Relaxed structures: Au3InSbBi

Films of Au3InSbBi were cut with (001), (010) or (100) faces. Each has the bulk's composition, and bare surfaces. Indices refer to the conventional cell of the ordered crystal (P21/m). The in-plane lattice was held at the bulk's, and all atoms relaxed.

The (001) surface of Au3InSbBi (P21/m), 8.8 Å film, relaxed in PBEsol:
12
Lattice="7.4024 0 0 0 4.0882 0 0 0 20.7683" pbc="T T F"
Sb 4.867 3.066 7.028
Au 6.531 1.022 7.185
Au 0.65 3.066 7.954
Bi 2.526 1.022 8.116
Au 4.338 3.066 9.731
In 6.184 1.022 9.975
In 0.956 3.066 10.793
Au 2.801 1.022 11.037
Bi 4.614 3.066 12.652
Au 6.489 1.022 12.814
Au 0.609 3.066 13.584
Sb 2.272 1.022 13.74

The (100) surface of Au3InSbBi (P21/m), 14.8 Å film, relaxed in PBEsol:
24
Lattice="4.0882 0 0 0 8.8513 0 0 0 26.6024" pbc="T T F"
Au 3.066 3.037 6.777
Sb 3.066 0.317 6.979
Bi 3.066 5.854 7.269
In 1.022 3.041 8.627
Au 1.022 0.18 8.706
Au 1.022 5.81 9.24
Au 3.066 7.668 10.055
Au 3.066 1.674 10.166
In 3.066 4.458 10.744
Sb 1.022 7.437 11.856
Bi 1.022 1.736 12.23
Au 1.022 4.759 12.609
Au 3.066 3.434 13.993
Bi 3.066 6.457 14.372
Sb 3.066 0.757 14.747
In 1.022 3.735 15.858
Au 1.022 6.52 16.437
Au 1.022 0.525 16.547
Au 3.066 2.383 17.363
Au 3.066 8.013 17.897
In 3.066 5.152 17.975
Bi 1.022 2.339 19.334
Sb 1.022 7.876 19.624
Au 1.022 5.157 19.825
